Relaxed structures: LuN

In LuN, every Lu atom was replaced by Sc or Y. Each began in the structure of LuN, and the atoms and the lattice relaxed within its symmetry.

LuN (Fm-3m), relaxed in PBEsol (VASP):
{"group": "Fm-3m", "cell": {"a": 4.71}, "sites": [["Lu", "4a", 0, 0, 0], ["N", "4b", 0, 0, 0.5]]}

LuN (Fm-3m), relaxed in r2SCAN (GPAW):
{"group": "Fm-3m", "cell": {"a": 4.741}, "sites": [["Lu", "4a", 0, 0, 0], ["N", "4b", 0, 0, 0.5]]}

ScN (Fm-3m), held on the lattice of LuN, relaxed in PBEsol (VASP):
{"group": "Fm-3m", "cell": {"a": 4.71}, "sites": [["N", "4b", 0, 0, 0.5], ["Sc", "4a", 0, 0, 0]]}

ScN (Fm-3m), held on the lattice of LuN, relaxed in LDA (GPAW):
{"group": "Fm-3m", "cell": {"a": 4.661}, "sites": [["N", "4b", 0, 0, 0.5], ["Sc", "4a", 0, 0, 0]]}

ScN (Fm-3m), held on the lattice of LuN, relaxed in r2SCAN (GPAW):
{"group": "Fm-3m", "cell": {"a": 4.741}, "sites": [["N", "4b", 0, 0, 0.5], ["Sc", "4a", 0, 0, 0]]}
